Relaxed structures: CdHgZn3S5

In CdHgZn3S5, every Cd atom was replaced by Mg or Pb. Each began in the structure of CdHgZn3S5, and the atoms and the lattice relaxed within its symmetry.

MgHgZn3S5 (R3m), held on the lattice of CdHgZn3S5, relaxed in PBEsol (VASP):
{"group": "R3m", "cell": {"a": 3.91, "c": 48.665}, "sites": [["Hg", "3a", 0, 0, 0.7345], ["Mg", "3a", 0, 0, 0.8677], ["S", "3a", 0, 0, 0.045], ["S", "3a", 0, 0, 0.3155], ["S", "3a", 0, 0, 0.5163], ["S", "3a", 0, 0, 0.7864], ["S", "3a", 0, 0, 0.9185], ["Zn", "3a", 0, 0, 0.2674], ["Zn", "3a", 0, 0, 0.4683], ["Zn", "3a", 0, 0, 0.9972]]}
